Relaxed structures: NaCuSe

One point defect at a time was put into NaCuSe: Na vacancy; Cu vacancy; Se vacancy. The perfect cell has 24 atoms. Its lattice was held, and the atoms relaxed.

NaCuSe (P4/nmm), relaxed in r2SCAN (VASP):
{"group": "P4/nmm", "origin": 2, "cell": {"a": 4.049, "c": 6.81}, "sites": [["Cu", "2b", 0.25, 0.75, 0.5], ["Na", "2c", 0.25, 0.25, 0.1619], ["Se", "2c", 0.25, 0.25, 0.7238]]}

A neutral Na vacancy in NaCuSe (P4/nmm), 24-atom cell, relaxed in r2SCAN (VASP):
{"group": "I4mm", "cell": {"a": 8.098, "c": 13.621}, "sites": [["Cu", "8d", 0, 0.2385, 0.0031], ["Cu", "8d", 0, 0.2424, 0.5014], ["Na", "2a", 0, 0, 0.6697], ["Na", "4b", 0, 0.5, 0.1687], ["Na", "8c", 0.2442, 0.2442, 0.3271], ["Se", "2a", 0, 0, 0.3882], ["Se", "2a", 0, 0, 0.8854], ["Se", "4b", 0, 0.5, 0.3931], ["Se", "8c", 0.2495, 0.2495, 0.1095]]}

A neutral Na vacancy in NaCuSe (P4/nmm), 24-atom cell, relaxed in PBEsol (VASP):
{"group": "I4mm", "cell": {"a": 8.054, "c": 13.628}, "sites": [["Cu", "8d", 0, 0.2409, 0.0017], ["Cu", "8d", 0, 0.2429, 0.5021], ["Na", "2a", 0, 0, 0.67], ["Na", "4b", 0, 0.5, 0.1688], ["Na", "8c", 0.244, 0.244, 0.3271], ["Se", "2a", 0, 0, 0.3902], ["Se", "2a", 0, 0, 0.887], ["Se", "4b", 0, 0.5, 0.3949], ["Se", "8c", 0.2483, 0.2483, 0.1082]]}

A neutral Cu vacancy in NaCuSe (P4/nmm), 24-atom cell, relaxed in r2SCAN (VASP):
{"group": "I-4m2", "cell": {"a": 8.098, "c": 13.621}, "sites": [["Cu", "2a", 0, 0, 0], ["Cu", "4f", 0, 0.5, 0.5019], ["Cu", "8g", 0.248, 0.248, 0], ["Na", "8i", 0, 0.2365, 0.661], ["Na", "8i", 0, 0.2576, 0.173], ["Se", "8i", 0, 0.2478, 0.8874], ["Se", "8i", 0, 0.2542, 0.3927]]}

A neutral Cu vacancy in NaCuSe (P4/nmm), 24-atom cell, relaxed in PBEsol (VASP):
{"group": "I-4m2", "cell": {"a": 8.054, "c": 13.628}, "sites": [["Cu", "2a", 0, 0, 0], ["Cu", "4f", 0, 0.5, 0.5022], ["Cu", "8g", 0.2471, 0.2471, 0], ["Na", "8i", 0, 0.2375, 0.6614], ["Na", "8i", 0, 0.2585, 0.1731], ["Se", "8i", 0, 0.2475, 0.8888], ["Se", "8i", 0, 0.2534, 0.3949]]}

A neutral Se vacancy in NaCuSe (P4/nmm), 24-atom cell, relaxed in r2SCAN (VASP):
23
Lattice="5.7262 0 5.7262 -5.7262 0 5.7262 -5.7262 -6.8105 0" pbc="T T T"
Na -4.574 -5.973 1.159
Na -1.515 -1.551 1.565
Cu -3.687 -3.589 2.047
Cu 0.557 -3.229 3.561
Se -4.347 -4.757 4.128
Na -4.168 -1.551 4.218
Na 1.625 -0.782 4.227
Na -7.161 -5.857 4.298
Na -1.46 -5.245 4.274
Se -1.18 -1.889 4.554
Cu -5.959 -3.519 5.5
Cu 0.433 -2.729 6.167
Cu -2.172 -3.229 6.29
Na -4.415 -5.341 7.045
Se -7.331 -4.757 7.112
Se -1.582 -5.347 7.187
Se -4.281 -2.1 7.178
Na -1.506 -0.782 7.358
Cu -0.306 -3.457 8.388
Cu -2.778 -3.512 8.681
Se -4.273 -5.347 9.878
Se -1.459 -1.837 10
Cu -3.071 -3.457 11.153
